Relaxed structures: Y5Ir3

In Y5Ir3, one Y atom in 20 (5-fold site) was replaced by Ca or Lu. All runs used one cell of 32 atoms, in which the atoms and the lattice relaxed.

Y5Ir3 (Cc), relaxed in HSE06:
{"group": "Cc", "cell": {"a": 12.662, "b": 11.014, "c": 6.262, "beta": 119.6}, "sites": [["Ir", "4a", 0, 0, 0.4326], ["Ir", "4a", 0.1547, 0.3455, 0.9433], ["Ir", "4a", 0.3454, 0.1546, 0.634], ["Y", "4a", 0.0796, 0.2076, 0.2563], ["Y", "4a", 0.2076, 0.0796, 0.8843], ["Y", "4a", 0.2924, 0.4204, 0.4693], ["Y", "4a", 0.4204, 0.2923, 0.0974], ["Y", "4a", 0.5, 0, 0.5011]]}

Ca substituting for Y (5-fold site) in Y5Ir3 (Cc), 1 in 20, relaxed in r2SCAN:
32
Lattice="-5.5113 5.527 3.1202 5.4937 5.4967 3.1433 5.4681 5.4927 -9.3765" pbc="T T T"
Ir 5.442 5.479 -8.957
Y 6.369 7.772 -7.37
Ir 1.693 7.232 -4.915
Ir 7.149 9.293 -4.908
Ir 3.817 12.74 -4.786
Y 3.194 4.618 -4.24
Y 4.584 7.788 -4.237
Y 2.249 10.135 -4.234
Y 8.69 11.893 -4.233
Y 6.352 14.238 -4.219
Y 5.482 11.008 -3.105
Ir 5.476 5.488 -2.698
Ir -0.036 11.017 -2.712
Ir 1.682 3.878 -1.809
Ir -1.746 7.22 -1.787
Ir 3.761 9.301 -1.785
Y 3.187 6.392 -1.11
Y 6.362 7.77 -1.111
Y 0.846 8.731 -1.103
Y 2.237 11.899 -1.108
Y 4.56 14.242 -1.118
Y -0.012 5.498 -0.001
Y 5.457 11.024 0.01
Ir 5.457 5.48 0.416
Ir -1.644 3.707 1.303
Ir 1.674 7.218 1.346
Y 3.212 4.619 2.034
Ca -3.198 6.414 1.968
Y 4.624 7.778 2.009
Y -0.945 8.742 2.044
Y 2.246 10.099 2.03
Y -0.019 5.517 3.132

Ca substituting for Y (5-fold site) in Y5Ir3 (Cc), 1 in 20, relaxed in PBEsol:
32
Lattice="-5.4613 5.4786 3.0476 5.4498 5.4517 3.075 5.419 5.4511 -9.1692" pbc="T T T"
Ir 5.396 5.438 -8.783
Y 6.317 7.719 -7.237
Y 5.4 10.921 -6.076
Ir 1.685 7.181 -4.758
Ir 7.099 9.209 -4.754
Ir 3.772 12.645 -4.619
Y 3.156 4.574 -4.172
Y 4.54 7.734 -4.173
Y 2.24 10.049 -4.175
Y 8.607 11.794 -4.163
Y 6.308 14.111 -4.16
Y -0.036 5.483 -3.035
Y 5.439 10.912 -3.006
Ir -0.032 10.924 -2.671
Ir 1.677 3.84 -1.721
Ir -1.736 7.17 -1.701
Ir 3.721 9.215 -1.697
Y 3.151 6.345 -1.113
Y 6.31 7.719 -1.113
Y 0.848 8.648 -1.111
Y 2.233 11.806 -1.117
Y 4.523 14.112 -1.127
Y -0.011 5.456 0.03
Ir 5.413 5.437 0.394
Ir -0.031 10.924 0.39
Ir -1.64 3.671 1.322
Ir 1.669 7.171 1.37
Ca -3.157 6.364 1.892
Y 4.577 7.726 1.938
Y 3.175 4.577 1.961
Y -0.933 8.66 1.97
Y 2.242 10.019 1.953

Ca substituting for Y (5-fold site) in Y5Ir3 (Cc), 1 in 20, relaxed in HSE06:
32
Lattice="-5.5141 5.5279 3.1201 5.4967 5.4974 3.1439 5.4703 5.4856 -9.3633" pbc="T T T"
Ir 5.441 5.472 -8.941
Y 6.357 7.772 -7.356
Ir 1.697 7.224 -4.907
Ir 7.149 9.285 -4.901
Ir 3.829 12.733 -4.766
Y 3.192 4.627 -4.231
Y 4.597 7.79 -4.229
Y 2.253 10.141 -4.22
Y 8.69 11.879 -4.224
Y 6.342 14.228 -4.201
Y 5.487 11.005 -3.091
Ir 5.479 5.486 -2.69
Ir -0.037 11.013 -2.7
Ir 1.68 3.88 -1.808
Ir -1.748 7.215 -1.789
Ir 3.765 9.297 -1.785
Y 3.181 6.377 -1.106
Y 6.351 7.774 -1.111
Y 0.834 8.724 -1.095
Y 2.242 11.883 -1.1
Y 4.572 14.235 -1.105
Y -0.014 5.496 0.005
Y 5.459 11.022 0.021
Ir 5.457 5.479 0.42
Ir -1.638 3.7 1.3
Ir 1.671 7.216 1.345
Y 3.211 4.625 2.035
Ca -3.193 6.409 1.969
Y 4.633 7.78 2.012
Y 2.25 10.11 2.036
Y -0.93 8.74 2.05
Y -0.012 5.521 3.136

Lu substituting for Y (5-fold site) in Y5Ir3 (Cc), 1 in 20, relaxed in r2SCAN:
32
Lattice="-5.4959 5.5 3.1373 5.4911 5.5063 3.1174 5.5131 5.5109 -9.4003" pbc="T T T"
Y 6.401 7.796 -7.39
Ir 0.028 11.015 -5.853
Ir 3.771 12.709 -4.974
Ir 1.715 7.212 -4.935
Ir 7.209 9.315 -4.945
Y 3.232 4.623 -4.256
Y 2.294 10.122 -4.257
Y 8.725 11.906 -4.264
Y 6.397 14.24 -4.263
Y 4.627 7.789 -4.246
Y 5.504 11.019 -3.154
Y 0.019 5.497 -3.136
Ir 0.017 11.013 -2.718
Ir 1.712 3.772 -1.782
Ir -1.683 7.215 -1.811
Ir 3.811 9.309 -1.809
Y 3.227 6.389 -1.116
Y 6.405 7.783 -1.109
Y 0.905 8.731 -1.112
Y 2.292 11.896 -1.116
Y 4.619 14.235 -1.126
Y -0.007 5.519 -0.008
Ir 0.008 11.007 0.42
Ir -1.72 3.825 1.336
Ir 1.701 7.208 1.336
Y 3.209 4.626 2.009
Lu -3.239 6.372 2.043
Y 4.62 7.793 2.008
Y -0.909 8.709 2.006
Y 2.275 10.119 2.027
Y -0.023 5.502 3.117
Ir 0.01 11.01 3.556

Lu substituting for Y (5-fold site) in Y5Ir3 (Cc), 1 in 20, relaxed in PBEsol:
32
Lattice="-5.4532 5.4521 3.0724 5.4449 5.4569 3.0491 5.4711 5.4606 -9.2004" pbc="T T T"
Y 6.353 7.735 -7.261
Y 5.449 10.913 -6.119
Ir 0.025 10.916 -5.742
Ir 1.71 7.155 -4.778
Ir 7.161 9.223 -4.79
Ir 3.74 12.608 -4.818
Y 3.195 4.576 -4.196
Y 4.585 7.729 -4.184
Y 2.285 10.028 -4.191
Y 8.643 11.804 -4.204
Y 6.348 14.103 -4.199
Y 5.458 10.92 -3.058
Y 0.018 5.448 -3.039
Ir 0.015 10.915 -2.677
Ir 1.706 3.732 -1.694
Ir -1.678 7.158 -1.721
Ir 3.771 9.216 -1.722
Y 3.19 6.337 -1.124
Y 6.354 7.723 -1.113
Y 0.901 8.644 -1.114
Y 2.28 11.796 -1.117
Y 4.577 14.099 -1.13
Y -0.004 5.467 0.022
Ir 0.006 10.909 0.393
Ir -1.714 3.78 1.356
Ir 1.696 7.153 1.356
Y 3.173 4.578 1.935
Y 4.573 7.731 1.934
Y -0.903 8.623 1.935
Lu -3.204 6.322 1.977
Y 2.267 10.028 1.957
Ir 0.006 10.912 3.459

Lu substituting for Y (5-fold site) in Y5Ir3 (Cc), 1 in 20, relaxed in HSE06:
32
Lattice="-5.4954 5.5025 3.1349 5.4952 5.5093 3.1219 5.5093 5.5089 -9.3912" pbc="T T T"
Y 6.388 7.799 -7.377
Ir 0.022 11.014 -5.842
Ir 3.78 12.71 -4.961
Ir 1.711 7.211 -4.934
Ir 7.203 9.317 -4.94
Y 3.225 4.635 -4.245
Y 4.638 7.795 -4.238
Y 2.296 10.136 -4.245
Y 8.721 11.895 -4.249
Y 6.385 14.239 -4.247
Y 0.014 5.5 -3.133
Y 5.504 11.021 -3.143
Ir 0.015 11.014 -2.71
Ir 1.71 3.785 -1.792
Ir -1.686 7.211 -1.813
Ir 3.812 9.312 -1.809
Y 3.221 6.378 -1.109
Y 6.39 7.792 -1.105
Y 0.889 8.727 -1.105
Y 2.296 11.885 -1.108
Y 4.631 14.234 -1.113
Y -0.004 5.516 -0.006
Ir 0.009 11.01 0.426
Ir -1.71 3.818 1.327
Ir 1.7 7.207 1.332
Y 3.209 4.64 2.018
Lu -3.226 6.366 2.037
Y 4.634 7.799 2.015
Y -0.891 8.713 2.016
Y 2.282 10.135 2.031
Y -0.017 5.505 3.119
Ir 0.009 11.014 3.558
